Relaxed structures: RhAuCd2In2

In RhAuCd2In2, every Rh atom was replaced by Ru or Ir. Each began in the structure of RhAuCd2In2, and the atoms and the lattice relaxed within its symmetry.

RhAuCd2In2 (P4/mmm), relaxed in r2SCAN (doubtful: the k-mesh, or the interpolation on it, may be too coarse):
{"group": "P4/mmm", "cell": {"a": 4.493, "c": 26.366}, "sites": [["Au", "2h", 0.5, 0.5, 0.1246], ["Au", "2h", 0.5, 0.5, 0.3749], ["Cd", "4i", 0, 0.5, 0.0585], ["Cd", "4i", 0, 0.5, 0.1901], ["In", "4i", 0, 0.5, 0.308], ["In", "4i", 0, 0.5, 0.4411], ["Rh", "1a", 0, 0, 0], ["Rh", "1b", 0, 0, 0.5], ["Rh", "2g", 0, 0, 0.2524]]}

RhAuCd2In2 (P4/mmm), relaxed in PBEsol (doubtful: the k-mesh, or the interpolation on it, may be too coarse):
{"group": "P4/mmm", "cell": {"a": 4.466, "c": 26.11}, "sites": [["Au", "2h", 0.5, 0.5, 0.1241], ["Au", "2h", 0.5, 0.5, 0.3744], ["Cd", "4i", 0, 0.5, 0.0587], ["Cd", "4i", 0, 0.5, 0.1891], ["In", "4i", 0, 0.5, 0.3074], ["In", "4i", 0, 0.5, 0.4407], ["Rh", "1a", 0, 0, 0], ["Rh", "1b", 0, 0, 0.5], ["Rh", "2g", 0, 0, 0.2514]]}

RhAuCd2In2 (P4/mmm), relaxed in HSE06 (doubtful: the k-mesh, or the interpolation on it, may be too coarse):
{"group": "P4/mmm", "cell": {"a": 4.5, "c": 26.541}, "sites": [["Au", "2h", 0.5, 0.5, 0.1255], ["Au", "2h", 0.5, 0.5, 0.3758], ["Cd", "4i", 0, 0.5, 0.0585], ["Cd", "4i", 0, 0.5, 0.1918], ["In", "4i", 0, 0.5, 0.309], ["In", "4i", 0, 0.5, 0.4418], ["Rh", "1a", 0, 0, 0], ["Rh", "1b", 0, 0, 0.5], ["Rh", "2g", 0, 0, 0.2542]]}

RhAuCd2In2 (P4/mmm), relaxed in HSE12s (doubtful: the k-mesh, or the interpolation on it, may be too coarse):
{"group": "P4/mmm", "cell": {"a": 4.497, "c": 26.544}, "sites": [["Au", "2h", 0.5, 0.5, 0.1257], ["Au", "2h", 0.5, 0.5, 0.376], ["Cd", "4i", 0, 0.5, 0.0585], ["Cd", "4i", 0, 0.5, 0.1922], ["In", "4i", 0, 0.5, 0.3093], ["In", "4i", 0, 0.5, 0.4419], ["Rh", "1a", 0, 0, 0], ["Rh", "1b", 0, 0, 0.5], ["Rh", "2g", 0, 0, 0.2548]]}

RuAuCd2In2 (P4/mmm), relaxed in PBEsol (doubtful: the k-mesh, or the interpolation on it, may be too coarse):
{"group": "P4/mmm", "cell": {"a": 4.486, "c": 25.985}, "sites": [["Au", "2h", 0.5, 0.5, 0.1239], ["Au", "2h", 0.5, 0.5, 0.3743], ["Cd", "4i", 0, 0.5, 0.0585], ["Cd", "4i", 0, 0.5, 0.1888], ["In", "4i", 0, 0.5, 0.307], ["In", "4i", 0, 0.5, 0.4409], ["Ru", "1a", 0, 0, 0], ["Ru", "1b", 0, 0, 0.5], ["Ru", "2g", 0, 0, 0.2518]]}

RuAuCd2In2 (P4/mmm), relaxed in HSE06 (doubtful: the k-mesh, or the interpolation on it, may be too coarse):
{"group": "P4/mmm", "cell": {"a": 4.516, "c": 26.483}, "sites": [["Au", "2h", 0.5, 0.5, 0.1253], ["Au", "2h", 0.5, 0.5, 0.3759], ["Cd", "4i", 0, 0.5, 0.058], ["Cd", "4i", 0, 0.5, 0.1919], ["In", "4i", 0, 0.5, 0.3084], ["In", "4i", 0, 0.5, 0.4422], ["Ru", "1a", 0, 0, 0], ["Ru", "1b", 0, 0, 0.5], ["Ru", "2g", 0, 0, 0.2548]]}

RuAuCd2In2 (P4/mmm), relaxed in HSE12s (doubtful: the k-mesh, or the interpolation on it, may be too coarse):
{"group": "P4/mmm", "cell": {"a": 4.51, "c": 26.538}, "sites": [["Au", "2h", 0.5, 0.5, 0.1255], ["Au", "2h", 0.5, 0.5, 0.376], ["Cd", "4i", 0, 0.5, 0.058], ["Cd", "4i", 0, 0.5, 0.1923], ["In", "4i", 0, 0.5, 0.3085], ["In", "4i", 0, 0.5, 0.4424], ["Ru", "1a", 0, 0, 0], ["Ru", "1b", 0, 0, 0.5], ["Ru", "2g", 0, 0, 0.2551]]}

IrAuCd2In2 (P4/mmm), relaxed in PBEsol:
{"group": "P4/mmm", "cell": {"a": 4.496, "c": 25.974}, "sites": [["Au", "2h", 0.5, 0.5, 0.1242], ["Au", "2h", 0.5, 0.5, 0.3744], ["Cd", "4i", 0, 0.5, 0.0589], ["Cd", "4i", 0, 0.5, 0.1888], ["In", "4i", 0, 0.5, 0.3078], ["In", "4i", 0, 0.5, 0.4403], ["Ir", "1a", 0, 0, 0], ["Ir", "1b", 0, 0, 0.5], ["Ir", "2g", 0, 0, 0.2517]]}

IrAuCd2In2 (P4/mmm), relaxed in HSE06:
{"group": "P4/mmm", "cell": {"a": 4.522, "c": 26.473}, "sites": [["Au", "2h", 0.5, 0.5, 0.1257], ["Au", "2h", 0.5, 0.5, 0.3759], ["Cd", "4i", 0, 0.5, 0.0585], ["Cd", "4i", 0, 0.5, 0.1919], ["In", "4i", 0, 0.5, 0.3094], ["In", "4i", 0, 0.5, 0.4415], ["Ir", "1a", 0, 0, 0], ["Ir", "1b", 0, 0, 0.5], ["Ir", "2g", 0, 0, 0.2546]]}

IrAuCd2In2 (P4/mmm), relaxed in HSE12s:
{"group": "P4/mmm", "cell": {"a": 4.519, "c": 26.484}, "sites": [["Au", "2h", 0.5, 0.5, 0.1259], ["Au", "2h", 0.5, 0.5, 0.3762], ["Cd", "4i", 0, 0.5, 0.0584], ["Cd", "4i", 0, 0.5, 0.1923], ["In", "4i", 0, 0.5, 0.3097], ["In", "4i", 0, 0.5, 0.4416], ["Ir", "1a", 0, 0, 0], ["Ir", "1b", 0, 0, 0.5], ["Ir", "2g", 0, 0, 0.2551]]}
